Relaxed structures from a DFT study of Zr on Si's site in GeSi (F-43m)

They can include metastable forms and reference structures, such as a clean host or a free molecule. Learned potentials proposed many of the starting structures, and made any amorphous part.

A periodic cell (Ge27Si26Zr, charge -4), relaxed in HSE06:
54
Lattice="-8.3202 0 8.3202 0 8.3202 8.3202 -8.3202 8.3202 0" pbc="T T T"
Ge -5.525 2.861 2.797
Ge -8.327 5.564 2.838
Ge -11.137 8.375 2.878
Si -4.101 4.229 4.218
Si -6.865 6.954 4.17
Si -9.683 9.792 4.173
Ge -8.314 8.322 5.537
Ge -13.753 8.378 5.504
Ge -8.272 2.816 5.572
Ge -11.083 5.539 5.556
Ge -5.496 5.61 5.611
Ge -11.01 11.153 5.62
Si -6.929 9.744 6.924
Si -6.827 4.159 6.968
Si -9.68 6.933 6.956
Si -4.078 7.012 6.975
Si -12.452 9.796 6.954
Si -9.659 12.637 6.973
Ge -0.761 7.33 7.533
Ge -8.302 5.499 8.338
Ge -13.803 5.565 8.312
Ge -11.095 8.323 8.325
Ge -5.541 8.349 8.335
Ge -8.316 11.141 8.32
Ge -11.087 2.826 8.368
Ge -14.042 10.881 8.405
Ge -11.082 13.92 8.458
Zr -15.944 8.912 8.991
Si -12.59 12.413 9.642
Si -6.929 6.944 9.711
Si -9.711 9.746 9.712
Si -4.165 9.764 9.739
Si -6.932 12.559 9.709
Si -9.678 4.162 9.809
Si -12.472 6.962 9.77
Si -9.642 15.422 9.88
Ge -14.025 8.376 10.94
Ge -16.56 10.869 10.889
Ge -11.034 5.614 11.14
Ge -8.303 8.349 11.101
Ge -11.16 11.093 11.093
Ge -13.875 13.821 11.084
Si -15.32 12.398 12.349
Si -12.53 9.623 12.437
Si -6.902 9.762 12.483
Si -9.715 12.453 12.49
Si -12.484 15.249 12.473
Si -9.666 7.012 12.561
Ge -13.871 11.098 13.798
Ge -16.501 13.903 13.852
Ge -10.994 8.501 13.966
Si -12.475 12.458 15.243
Si -15.077 15.388 15.28
Si -9.453 9.852 15.526

A periodic cell (Ge27Si26Zr, charge -3, net moment 1 μB), relaxed in HSE06:
54
Lattice="-8.3202 0 8.3202 0 8.3202 8.3202 -8.3202 8.3202 0" pbc="T T T"
Ge -5.523 2.852 2.8
Ge -8.314 5.569 2.836
Ge -11.13 8.377 2.889
Si -4.103 4.217 4.215
Si -6.862 6.959 4.175
Si -9.675 9.791 4.182
Ge -8.31 8.323 5.544
Ge -13.742 8.38 5.511
Ge -8.266 2.817 5.577
Ge -11.075 5.545 5.564
Ge -5.509 5.59 5.604
Ge -11.012 11.154 5.62
Si -6.928 9.739 6.933
Si -6.83 4.153 6.989
Si -9.674 6.935 6.962
Si -4.097 6.989 6.976
Si -12.446 9.795 6.962
Si -9.656 12.62 6.978
Ge -0.776 7.398 7.528
Ge -8.294 5.509 8.346
Ge -13.805 5.57 8.324
Ge -11.089 8.324 8.328
Ge -5.537 8.35 8.338
Ge -8.309 11.137 8.327
Ge -11.074 2.821 8.372
Ge -14.017 10.886 8.421
Ge -11.075 13.923 8.457
Zr -15.935 8.958 9.011
Si -6.921 6.947 9.717
Si -9.702 9.74 9.711
Si -4.156 9.753 9.746
Si -12.578 12.421 9.653
Si -6.924 12.551 9.714
Si -9.656 4.154 9.806
Si -12.465 6.964 9.772
Si -9.654 15.423 9.884
Ge -16.543 10.882 10.925
Ge -14.01 8.382 10.951
Ge -11.039 5.593 11.128
Ge -8.298 8.351 11.104
Ge -11.137 11.102 11.086
Ge -13.869 13.828 11.089
Si -12.55 9.668 12.412
Si -15.306 12.412 12.368
Si -9.663 6.989 12.54
Si -6.893 9.751 12.49
Si -9.707 12.463 12.492
Si -12.477 15.244 12.48
Ge -13.876 11.104 13.819
Ge -11.075 8.437 13.883
Ge -16.502 13.912 13.867
Si -12.471 12.465 15.249
Si -15.073 15.403 15.279
Si -9.617 9.796 15.351

A periodic cell (Ge27Si26Zr, charge +2), relaxed in DD-RSH-CAM:
54
Lattice="-8.3202 0 8.3202 0 8.3202 8.3202 -8.3202 8.3202 0" pbc="T T T"
Ge -5.548 5.552 0.003
Ge -8.311 5.552 2.77
Ge -2.832 5.605 2.782
Ge -0.435 2.893 3.208
Si -4.194 4.157 4.121
Si -6.928 7.005 4.083
Si -9.852 9.472 4.307
Ge -2.771 2.842 5.548
Ge -5.535 5.606 5.481
Ge -2.771 8.309 5.545
Ge -0.006 5.606 5.61
Ge -8.281 8.235 5.624
Ge -5.524 11.034 5.57
Si -12.329 9.47 6.79
Si -6.921 4.13 6.857
Si -4.153 6.924 6.928
Si -9.681 6.811 6.953
Si -6.928 9.689 6.959
Si -9.666 12.478 6.973
Ge -5.106 2.896 7.882
Ge -2.709 5.606 8.311
Ge -5.543 8.282 8.32
Ge -2.796 11.037 8.3
Ge -8.296 11.075 8.341
Ge -8.267 5.451 8.368
Ge -11.008 8.232 8.357
Ge -16.492 8.494 8.472
Si -9.777 4.127 9.712
Si -6.931 6.91 9.706
Si -12.548 7.001 9.705
Si -9.677 9.689 9.71
Si -4.182 9.689 9.705
Zr -15.256 10.667 9.7
Si -12.408 12.443 9.701
Si -6.93 12.496 9.706
Si -9.634 15.319 9.71
Ge -14.017 8.5 10.933
Ge -5.598 5.447 11.042
Ge -2.852 8.232 11.061
Ge -8.316 8.281 11.094
Ge -11.063 11.036 11.115
Ge -5.566 11.075 11.072
Si -9.708 6.923 12.485
Si -12.501 9.653 12.453
Si -6.931 9.688 12.455
Si -9.687 12.471 12.466
Si -12.504 15.128 12.456
Si -15.261 12.443 12.552
Ge -5.577 8.233 13.789
Ge -8.334 11.036 13.843
Ge -11.092 13.798 13.865
Si -9.682 9.655 15.276
Si -12.494 12.47 15.267
Si -15.252 15.322 15.327

A periodic cell (Ge27Si26Zr, charge +1, net moment 1 μB), relaxed in DD-RSH-CAM:
54
Lattice="-8.3202 0 8.3202 0 8.3202 8.3202 -8.3202 8.3202 0" pbc="T T T"
Ge -2.695 2.726 0.035
Ge -5.519 2.764 2.772
Ge -8.271 5.522 2.812
Ge -8.434 11.202 3.103
Si -6.894 7.06 4.034
Si -4.148 4.175 4.142
Si -9.74 9.624 4.251
Ge -2.748 2.809 5.543
Ge -5.526 5.647 5.456
Ge -13.834 8.289 5.544
Ge -8.254 2.726 5.598
Ge -11.042 5.512 5.569
Ge -8.266 8.281 5.583
Si -6.821 4.18 6.904
Si -4.131 6.943 6.923
Si -12.361 9.626 6.872
Si -6.898 9.703 6.947
Si -9.663 12.478 6.949
Si -9.649 6.874 6.963
Ge -13.509 11.202 8.182
Ge -13.801 5.522 8.338
Ge -11.028 8.282 8.344
Ge -5.512 8.314 8.327
Ge -8.282 11.088 8.33
Ge -11.051 13.894 8.309
Ge -8.296 16.443 8.322
Ge -8.246 5.502 8.363
Zr -7.461 2.107 9.152
Si -6.884 6.929 9.728
Si -12.576 7.06 9.713
Si -9.664 9.703 9.714
Si -4.123 9.686 9.725
Si -6.9 12.476 9.711
Si -9.692 15.195 9.747
Si -9.708 4.18 9.785
Si -12.358 12.521 9.759
Ge -14.163 8.635 10.764
Ge -11.156 5.648 11.085
Ge -8.285 8.314 11.101
Ge -11.041 11.058 11.136
Ge -13.83 13.856 11.104
Ge -11.073 16.608 11.101
Si -12.571 9.661 12.359
Si -9.688 6.942 12.48
Si -6.886 9.686 12.489
Si -9.646 12.444 12.525
Si -12.434 15.22 12.502
Si -15.177 12.519 12.574
Ge -11.132 8.341 13.798
Ge -13.798 11.059 13.888
Ge -16.624 13.894 13.882
Si -15.191 15.197 15.243
Si -9.673 9.597 15.26
Si -12.408 12.445 15.283

A periodic cell (Ge27Si26Zr), relaxed in DD-RSH-CAM:
54
Lattice="-8.3202 0 8.3202 0 8.3202 8.3202 -8.3202 8.3202 0" pbc="T T T"
Ge -2.708 2.711 0.036
Ge -5.497 5.508 0.021
Ge -5.534 2.755 2.783
Ge -8.294 5.509 2.82
Ge -11.077 8.292 2.789
Ge -8.373 11.167 3.074
Si -6.911 7.049 4.045
Si -4.162 4.172 4.154
Si -9.741 9.656 4.243
Ge -2.771 2.782 5.547
Ge -5.558 5.616 5.469
Ge -2.845 8.315 5.47
Ge -8.278 2.711 5.61
Ge -11.062 5.503 5.574
Ge -13.85 8.291 5.562
Ge -8.291 8.273 5.577
Ge -5.5 11.049 5.565
Ge -8.318 13.879 5.564
Si -6.836 4.163 6.927
Si -4.159 6.93 6.927
Si -12.395 9.655 6.897
Si -6.922 9.7 6.948
Si -9.691 12.477 6.947
Si -9.666 6.875 6.969
Ge -11.056 8.274 8.344
Ge -5.53 8.307 8.329
Ge -8.305 11.083 8.332
Ge -13.564 11.165 8.27
Ge -11.073 13.879 8.318
Ge -8.333 16.404 8.306
Ge -8.265 5.488 8.369
Zr -7.517 2.055 9.123
Si -6.905 6.93 9.732
Si -12.59 7.051 9.721
Si -9.688 9.7 9.716
Si -4.14 9.684 9.731
Si -6.918 12.471 9.719
Si -9.71 4.165 9.795
Si -12.375 12.535 9.767
Si -9.719 15.182 9.752
Ge -14.19 8.6 10.763
Ge -11.169 5.618 11.078
Ge -8.307 8.307 11.106
Ge -11.07 11.049 11.137
Ge -13.845 13.858 11.113
Si -12.601 9.65 12.354
Si -9.709 6.929 12.477
Si -6.905 9.684 12.496
Si -9.668 12.431 12.531
Si -12.448 15.231 12.511
Si -15.194 12.533 12.582
Si -9.71 9.579 15.247
Si -15.208 15.182 15.241
Si -12.427 12.432 15.287

A periodic cell (Ge27Si26Zr, charge -1, net moment 1 μB), relaxed in DD-RSH-CAM:
54
Lattice="-8.3202 0 8.3202 0 8.3202 8.3202 -8.3202 8.3202 0" pbc="T T T"
Ge -0.024 2.681 2.686
Ge -2.845 5.579 2.732
Si -6.965 6.949 4.048
Si -4.192 4.17 4.128
Si -9.736 9.712 4.137
Ge -2.807 2.766 5.513
Ge -5.589 5.577 5.474
Ge -8.345 8.285 5.496
Ge -0.072 5.646 5.61
Ge -5.557 11.039 5.561
Si -6.903 4.168 6.909
Si -9.713 6.914 6.922
Si -4.188 6.954 6.873
Si -12.501 9.71 6.905
Si -6.973 9.676 6.906
Si -9.733 12.462 6.913
Ge -5.635 2.673 8.295
Ge -8.328 5.507 8.311
Ge -2.718 5.643 8.256
Ge -11.137 8.283 8.292
Ge -5.56 8.309 8.303
Ge -2.725 11.035 8.328
Ge -8.34 11.069 8.298
Ge -5.55 13.803 8.265
Ge -16.336 8.445 8.622
Si -12.368 12.518 9.605
Si -9.732 4.172 9.736
Si -6.955 6.922 9.686
Si -12.585 6.95 9.672
Si -9.729 9.673 9.665
Si -4.162 9.687 9.701
Si -6.952 12.464 9.687
Si -9.639 15.296 9.673
Ge -14.281 8.334 10.673
Zr -14.03 10.997 10.935
Ge -5.551 5.56 11.095
Ge -8.336 8.307 11.082
Ge -11.073 11.029 11.086
Ge -5.566 11.067 11.074
Ge -8.376 13.804 11.087
Ge -11.095 16.596 11.074
Si -12.544 9.466 12.408
Si -9.769 6.957 12.455
Si -6.937 9.686 12.479
Si -9.711 12.401 12.499
Si -12.466 15.224 12.493
Si -15.364 12.529 12.594
Ge -11.037 8.377 13.928
Ge -8.312 11.035 13.914
Ge -11.09 13.803 13.868
Ge -13.885 16.593 13.866
Si -12.458 12.402 15.248
Si -15.286 15.292 15.323
Si -9.552 9.597 15.407

A periodic cell (Ge27Si26Zr, charge -2), relaxed in DD-RSH-CAM:
54
Lattice="-8.3202 0 8.3202 0 8.3202 8.3202 -8.3202 8.3202 0" pbc="T T T"
Si -4.191 4.17 4.131
Si -6.954 6.957 4.054
Si -9.722 9.728 4.131
Ge -2.802 2.766 5.519
Ge -5.593 5.572 5.483
Ge -8.349 8.278 5.496
Ge -0.071 5.667 5.614
Ge -5.592 11.033 5.578
Si -6.9 4.154 6.915
Si -9.725 6.902 6.908
Si -4.192 6.962 6.871
Si -12.501 9.723 6.92
Si -6.986 9.679 6.904
Si -9.739 12.484 6.917
Ge -8.336 5.501 8.303
Ge -2.727 5.657 8.272
Ge -11.133 8.273 8.288
Ge -5.572 8.309 8.302
Ge -13.974 10.985 8.332
Ge -2.723 11.038 8.321
Ge -8.345 11.075 8.287
Ge -16.312 8.468 8.641
Si -9.721 9.671 9.647
Si -12.336 12.49 9.598
Si -9.724 4.16 9.743
Si -6.961 6.916 9.684
Si -12.576 6.957 9.686
Si -4.161 9.686 9.698
Si -6.955 12.473 9.681
Si -9.63 15.309 9.68
Ge -14.299 8.332 10.655
Ge -16.619 11.003 10.992
Zr -13.978 11.011 10.988
Ge -5.577 5.53 11.086
Ge -11.156 5.572 11.053
Ge -8.337 8.309 11.073
Ge -11.036 11.007 11.06
Ge -5.57 11.068 11.071
Ge -8.37 13.812 11.097
Ge -11.093 16.6 11.084
Si -12.554 9.475 12.363
Si -9.777 6.97 12.456
Si -6.94 9.684 12.482
Si -9.71 12.392 12.488
Si -12.483 15.21 12.473
Si -15.385 12.521 12.627
Ge -11.069 8.395 13.903
Ge -8.319 11.037 13.917
Ge -11.103 13.787 13.852
Ge -13.872 16.596 13.869
Si -12.469 12.39 15.241
Si -15.274 15.303 15.334
Si -9.562 9.581 15.401
Ge -13.854 13.809 16.59

A periodic cell (Ge27Si26Zr, charge -4), relaxed in DD-RSH-CAM:
54
Lattice="-8.3202 0 8.3202 0 8.3202 8.3202 -8.3202 8.3202 0" pbc="T T T"
Ge -5.524 2.865 2.798
Ge -8.328 5.564 2.838
Ge -11.136 8.378 2.877
Si -4.099 4.229 4.22
Si -6.864 6.955 4.17
Si -9.678 9.793 4.17
Ge -8.314 8.321 5.537
Ge -13.752 8.382 5.504
Ge -8.27 2.815 5.576
Ge -11.082 5.539 5.557
Ge -5.494 5.612 5.613
Ge -11.006 11.152 5.622
Si -6.93 9.746 6.923
Si -6.822 4.159 6.972
Si -9.678 6.932 6.957
Si -4.075 7.014 6.978
Si -12.452 9.798 6.958
Si -9.658 12.641 6.974
Ge -0.774 7.323 7.521
Ge -8.301 5.496 8.339
Ge -13.805 5.567 8.312
Ge -11.095 8.322 8.325
Ge -5.542 8.349 8.333
Ge -8.317 11.141 8.319
Ge -11.085 2.827 8.37
Ge -14.051 10.871 8.415
Ge -11.083 13.917 8.462
Zr -15.941 8.9 8.99
Si -12.596 12.41 9.641
Si -6.93 6.945 9.71
Si -9.712 9.748 9.711
Si -4.167 9.765 9.738
Si -6.934 12.56 9.707
Si -9.675 4.163 9.814
Si -12.475 6.966 9.771
Si -9.641 15.425 9.876
Ge -14.031 8.386 10.937
Ge -16.55 10.857 10.876
Ge -11.034 5.617 11.143
Ge -8.304 8.349 11.1
Ge -11.161 11.094 11.093
Ge -13.876 13.821 11.084
Si -15.323 12.393 12.341
Si -12.529 9.623 12.438
Si -6.903 9.764 12.481
Si -9.715 12.452 12.491
Si -12.483 15.248 12.473
Si -9.664 7.015 12.563
Ge -13.872 11.1 13.797
Ge -16.497 13.9 13.849
Ge -10.992 8.505 13.969
Si -12.475 12.459 15.242
Si -15.08 15.39 15.278
Si -9.452 9.848 15.531

A periodic cell (Ge27Si26Zr, charge -3, net moment 1 μB), relaxed in DD-RSH-CAM:
54
Lattice="-8.3202 0 8.3202 0 8.3202 8.3202 -8.3202 8.3202 0" pbc="T T T"
Ge -5.522 2.855 2.801
Ge -8.315 5.57 2.835
Ge -11.128 8.38 2.888
Si -4.101 4.217 4.217
Si -6.861 6.963 4.171
Si -9.67 9.794 4.179
Ge -8.31 8.322 5.543
Ge -13.742 8.383 5.512
Ge -8.262 2.817 5.582
Ge -11.074 5.543 5.565
Ge -5.509 5.592 5.604
Ge -11.009 11.152 5.622
Si -6.928 9.74 6.932
Si -6.824 4.151 6.994
Si -9.672 6.934 6.963
Si -4.095 6.989 6.978
Si -12.448 9.799 6.968
Si -9.656 12.624 6.979
Ge -0.786 7.388 7.518
Ge -8.293 5.505 8.347
Ge -13.806 5.572 8.324
Ge -11.09 8.323 8.328
Ge -5.538 8.349 8.337
Ge -8.31 11.137 8.326
Ge -11.07 2.822 8.375
Ge -14.027 10.877 8.432
Ge -11.075 13.921 8.462
Zr -15.935 8.953 9.007
Si -6.921 6.947 9.717
Si -9.703 9.742 9.711
Si -4.158 9.754 9.745
Si -12.584 12.418 9.65
Si -6.926 12.552 9.713
Si -9.651 4.153 9.812
Si -12.469 6.97 9.774
Si -9.651 15.428 9.879
Ge -14.019 8.393 10.944
Ge -16.533 10.87 10.913
Ge -11.039 5.595 11.127
Ge -8.299 8.35 11.103
Ge -11.14 11.103 11.085
Ge -13.869 13.825 11.089
Si -12.551 9.666 12.411
Si -15.311 12.408 12.362
Si -9.662 6.99 12.541
Si -6.895 9.752 12.489
Si -9.706 12.461 12.492
Si -12.477 15.244 12.48
Ge -13.877 11.106 13.816
Ge -11.072 8.439 13.886
Ge -16.498 13.91 13.866
Si -12.472 12.464 15.251
Si -15.077 15.406 15.281
Si -9.611 9.794 15.359
